Relaxed structures: WPd3

In WPd3, a fraction x of the Pd atoms was replaced by Pt. Every composition used one cell of 8 atoms with 6 of these sites, and the atoms and the lattice relaxed.

WPd3 (Fmmm), relaxed in r2SCAN (VASP):
{"group": "Fmmm", "cell": {"a": 5.448, "b": 5.454, "c": 7.99}, "sites": [["Pd", "4b", 0, 0, 0.5], ["Pd", "8f", 0.25, 0.25, 0.25], ["W", "4a", 0, 0, 0]]}

WPd3 (Fmmm), relaxed in PBEsol (VASP):
{"group": "Fmmm", "cell": {"a": 5.417, "b": 5.421, "c": 7.916}, "sites": [["Pd", "4b", 0, 0, 0.5], ["Pd", "8f", 0.25, 0.25, 0.25], ["W", "4a", 0, 0, 0]]}

WPd3 (Fmmm), relaxed in SOGGA (VASP):
{"group": "Fmmm", "cell": {"a": 5.401, "b": 5.405, "c": 7.885}, "sites": [["Pd", "4b", 0, 0, 0.5], ["Pd", "8f", 0.25, 0.25, 0.25], ["W", "4a", 0, 0, 0]]}

WPd2Pt (Fmmm), relaxed in r2SCAN (VASP):
{"group": "Fmmm", "cell": {"a": 5.423, "b": 5.434, "c": 8.143}, "sites": [["Pd", "8f", 0.25, 0.25, 0.25], ["Pt", "4b", 0, 0, 0.5], ["W", "4a", 0, 0, 0]]}

WPd2Pt (Fmmm), relaxed in PBEsol (VASP):
{"group": "Fmmm", "cell": {"a": 5.406, "b": 5.411, "c": 8.039}, "sites": [["Pd", "8f", 0.25, 0.25, 0.25], ["Pt", "4b", 0, 0, 0.5], ["W", "4a", 0, 0, 0]]}

WPd2Pt (Fmmm), relaxed in SOGGA (VASP):
{"group": "Fmmm", "cell": {"a": 5.391, "b": 5.396, "c": 8.005}, "sites": [["Pd", "8f", 0.25, 0.25, 0.25], ["Pt", "4b", 0, 0, 0.5], ["W", "4a", 0, 0, 0]]}

W2Pd3Pt3 (C222), relaxed in PBEsol (VASP):
{"group": "C222", "cell": {"a": 5.428, "b": 8.016, "c": 5.431}, "sites": [["Pd", "2b", 0, 0.5, 0], ["Pd", "2c", 0, 0.5, 0.5], ["Pd", "2d", 0, 0, 0.5], ["Pt", "2a", 0, 0, 0], ["Pt", "4k", 0.25, 0.25, 0.2548], ["W", "4k", 0.25, 0.25, 0.7538]]}

W2Pd3Pt3 (C222), relaxed in SOGGA (VASP):
{"group": "C222", "cell": {"a": 5.412, "b": 7.983, "c": 5.415}, "sites": [["Pd", "2b", 0, 0.5, 0], ["Pd", "2c", 0, 0.5, 0.5], ["Pd", "2d", 0, 0, 0.5], ["Pt", "2a", 0, 0, 0], ["Pt", "4k", 0.25, 0.25, 0.2545], ["W", "4k", 0.25, 0.25, 0.7536]]}

W2PdPt5 (C222), relaxed in PBEsol (VASP):
{"group": "C222", "cell": {"a": 5.466, "b": 7.985, "c": 5.468}, "sites": [["Pd", "2d", 0, 0, 0.5], ["Pt", "2a", 0, 0, 0], ["Pt", "2b", 0, 0.5, 0], ["Pt", "2c", 0, 0.5, 0.5], ["Pt", "4k", 0.25, 0.25, 0.2546], ["W", "4k", 0.25, 0.25, 0.7533]]}

W2PdPt5 (C222), relaxed in SOGGA (VASP):
{"group": "C222", "cell": {"a": 5.45, "b": 7.954, "c": 5.451}, "sites": [["Pd", "2d", 0, 0, 0.5], ["Pt", "2a", 0, 0, 0], ["Pt", "2b", 0, 0.5, 0], ["Pt", "2c", 0, 0.5, 0.5], ["Pt", "4k", 0.25, 0.25, 0.2543], ["W", "4k", 0.25, 0.25, 0.7531]]}

WPt3 (I4/mmm), relaxed in r2SCAN (VASP):
{"group": "I4/mmm", "cell": {"a": 3.893, "c": 8.048}, "sites": [["Pt", "2b", 0, 0, 0.5], ["Pt", "4d", 0, 0.5, 0.25], ["W", "2a", 0, 0, 0]]}

WPt3 (I4/mmm), relaxed in PBEsol (VASP):
{"group": "I4/mmm", "cell": {"a": 3.874, "c": 7.989}, "sites": [["Pt", "2b", 0, 0, 0.5], ["Pt", "4d", 0, 0.5, 0.25], ["W", "2a", 0, 0, 0]]}

WPt3 (I4/mmm), relaxed in SOGGA (VASP):
{"group": "I4/mmm", "cell": {"a": 3.862, "c": 7.958}, "sites": [["Pt", "2b", 0, 0, 0.5], ["Pt", "4d", 0, 0.5, 0.25], ["W", "2a", 0, 0, 0]]}
